Relaxed structures: ZnS

The crystal structure of ZnS was changed from P63mc to wurtzite, NiAs type or zinc blende. The composition was held, and the atoms and the lattice relaxed within each structure's symmetry.

ZnS (P63mc), started as P63mc, relaxed in vdW-DF-cx (SIESTA):
{"group": "P6_3mc", "cell": {"a": 3.8, "c": 49.663}, "sites": [["S", "2a", 0, 0, 0.1094], ["S", "2a", 0, 0, 0.2968], ["S", "2a", 0, 0, 0.4843], ["S", "2b", "1/3", "2/3", 0.1719], ["S", "2b", "1/3", "2/3", 0.3593], ["S", "2b", "1/3", "2/3", 0.5469], ["S", "2b", "1/3", "2/3", 0.7344], ["S", "2b", "1/3", "2/3", 0.9218], ["Zn", "2a", 0, 0, 0.0626], ["Zn", "2a", 0, 0, 0.25], ["Zn", "2a", 0, 0, 0.4375], ["Zn", "2b", "1/3", "2/3", 0.125], ["Zn", "2b", "1/3", "2/3", 0.3125], ["Zn", "2b", "1/3", "2/3", 0.5], ["Zn", "2b", "1/3", "2/3", 0.6875], ["Zn", "2b", "1/3", "2/3", 0.875]]}

ZnS (P63/mmc), unstable to distortion according to a learned potential, relaxed in vdW-DF-cx (SIESTA):
{"group": "P6_3/mmc", "cell": {"a": 3.584, "c": 5.821}, "sites": [["S", "2c", "1/3", "2/3", 0.25], ["Zn", "2a", 0, 0, 0]]}

ZnS (F-43m), relaxed in vdW-DF-cx (SIESTA):
{"group": "F-43m", "cell": {"a": 5.374}, "sites": [["S", "4c", 0.25, 0.25, 0.25], ["Zn", "4a", 0, 0, 0]]}
